Relaxed structures: Ni5Ag3

A uniaxial stress strained Ni5Ag3 along [100]. Positive strain is tensile. Indices refer to the conventional cell of the ordered crystal (Fmmm). On the cubic axes of the simpler crystal in which Ni and Ag aren't told apart, [100] is of the type <110>. The atoms and the rest of the lattice relaxed, so that the only stress is the imposed one.

Ni5Ag3 (Fmmm), spin-polarized, relaxed in r2SCAN (VASP):
{"group": "Fmmm", "cell": {"a": 5.329, "b": 7.327, "c": 10.723}, "sites": [["Ag", "4b", 0, 0, 0.5], ["Ag", "8i", 0, 0, 0.2435], ["Ni", "4a", 0, 0, 0], ["Ni", "16j", 0.25, 0.25, 0.1154]]}

Ni5Ag3 (Fmmm), -1.2% uniaxial strain along [100], spin-polarized, relaxed in r2SCAN (VASP):
{"group": "Fmmm", "cell": {"a": 5.265, "b": 7.399, "c": 10.711}, "sites": [["Ag", "4b", 0, 0, 0.5], ["Ag", "8i", 0, 0, 0.2434], ["Ni", "4a", 0, 0, 0], ["Ni", "16j", 0.25, 0.25, 0.1155]]}

Ni5Ag3 (Fmmm), -1.2% uniaxial strain along [100], spin-polarized, relaxed in PBEsol (VASP):
{"group": "Fmmm", "cell": {"a": 5.202, "b": 7.361, "c": 10.575}, "sites": [["Ag", "4b", 0, 0, 0.5], ["Ag", "8i", 0, 0, 0.244], ["Ni", "4a", 0, 0, 0], ["Ni", "16j", 0.25, 0.25, 0.1174]]}

Ni5Ag3 (Fmmm), -2.4% uniaxial strain along [100], spin-polarized, relaxed in r2SCAN (VASP):
{"group": "Fmmm", "cell": {"a": 5.201, "b": 7.47, "c": 10.701}, "sites": [["Ag", "4b", 0, 0, 0.5], ["Ag", "8i", 0, 0, 0.2432], ["Ni", "4a", 0, 0, 0], ["Ni", "16j", 0.25, 0.25, 0.1155]]}

Ni5Ag3 (Fmmm), -2.4% uniaxial strain along [100], spin-polarized, relaxed in PBEsol (VASP):
{"group": "Fmmm", "cell": {"a": 5.138, "b": 7.427, "c": 10.566}, "sites": [["Ag", "4b", 0, 0, 0.5], ["Ag", "8i", 0, 0, 0.2438], ["Ni", "4a", 0, 0, 0], ["Ni", "16j", 0.25, 0.25, 0.1174]]}

Ni5Ag3 (Fmmm), -3.6% uniaxial strain along [100], spin-polarized, relaxed in r2SCAN (VASP):
{"group": "Fmmm", "cell": {"a": 5.137, "b": 7.537, "c": 10.696}, "sites": [["Ag", "4b", 0, 0, 0.5], ["Ag", "8i", 0, 0, 0.243], ["Ni", "4a", 0, 0, 0], ["Ni", "16j", 0.25, 0.25, 0.1154]]}

Ni5Ag3 (Fmmm), -3.6% uniaxial strain along [100], spin-polarized, relaxed in PBEsol (VASP):
{"group": "Fmmm", "cell": {"a": 5.075, "b": 7.49, "c": 10.559}, "sites": [["Ag", "4b", 0, 0, 0.5], ["Ag", "8i", 0, 0, 0.2436], ["Ni", "4a", 0, 0, 0], ["Ni", "16j", 0.25, 0.25, 0.1173]]}

Ni5Ag3 (Fmmm), -3.6% uniaxial strain along [100], other dimensions held, spin-polarized, relaxed in r2SCAN (VASP):
{"group": "Fmmm", "cell": {"a": 5.137, "b": 7.328, "c": 10.723}, "sites": [["Ag", "4b", 0, 0, 0.5], ["Ag", "8i", 0, 0, 0.2435], ["Ni", "4a", 0, 0, 0], ["Ni", "16j", 0.25, 0.25, 0.1156]]}

Ni5Ag3 (Fmmm), -3.6% uniaxial strain along [100], other dimensions held, spin-polarized, relaxed in PBEsol (VASP):
{"group": "Fmmm", "cell": {"a": 5.075, "b": 7.295, "c": 10.584}, "sites": [["Ag", "4b", 0, 0, 0.5], ["Ag", "8i", 0, 0, 0.2441], ["Ni", "4a", 0, 0, 0], ["Ni", "16j", 0.25, 0.25, 0.1173]]}
